Relaxed structures: V4Mo3Co

In V4Mo3Co, one Mo atom in 12 (8-fold site) was replaced by Mn or Hf. All runs used one cell of 32 atoms, in which the atoms and the lattice relaxed.

V4Mo3Co (P4/mmm), spin-polarized, relaxed in PBEsol:
{"group": "P4/mmm", "cell": {"a": 3.013, "c": 11.851}, "sites": [["Co", "1d", 0.5, 0.5, 0.5], ["Mo", "1c", 0.5, 0.5, 0], ["Mo", "2h", 0.5, 0.5, 0.2579], ["V", "2g", 0, 0, 0.1298], ["V", "2g", 0, 0, 0.3825]]}

Mn substituting for Mo (8-fold site) in V4Mo3Co (P4/mmm), 1 in 12, spin-polarized, relaxed in PBEsol:
{"group": "I4/mmm", "cell": {"a": 6.006, "c": 23.601}, "sites": [["Co", "4d", 0, 0.5, 0.25], ["Co", "4e", 0, 0, 0.2506], ["Mn", "2b", 0, 0, 0.5], ["Mo", "2a", 0, 0, 0], ["Mo", "4c", 0, 0.5, 0], ["Mo", "4e", 0, 0, 0.1287], ["Mo", "4e", 0, 0, 0.3724], ["Mo", "8g", 0, 0.5, 0.1284], ["V", "16m", 0.2472, 0.2472, 0.4364], ["V", "16m", 0.25, 0.25, 0.3093]]}

Hf substituting for Mo (8-fold site) in V4Mo3Co (P4/mmm), 1 in 12, spin-polarized, relaxed in PBEsol:
{"group": "I4/mmm", "cell": {"a": 6.043, "c": 23.839}, "sites": [["Co", "4d", 0, 0.5, 0.25], ["Co", "4e", 0, 0, 0.25], ["Hf", "2a", 0, 0, 0], ["Mo", "2b", 0, 0, 0.5], ["Mo", "4c", 0, 0.5, 0], ["Mo", "4e", 0, 0, 0.1293], ["Mo", "4e", 0, 0, 0.3702], ["Mo", "8g", 0, 0.5, 0.1299], ["V", "16m", 0.2453, 0.2453, 0.4332], ["V", "16m", 0.2494, 0.2494, 0.1917]]}
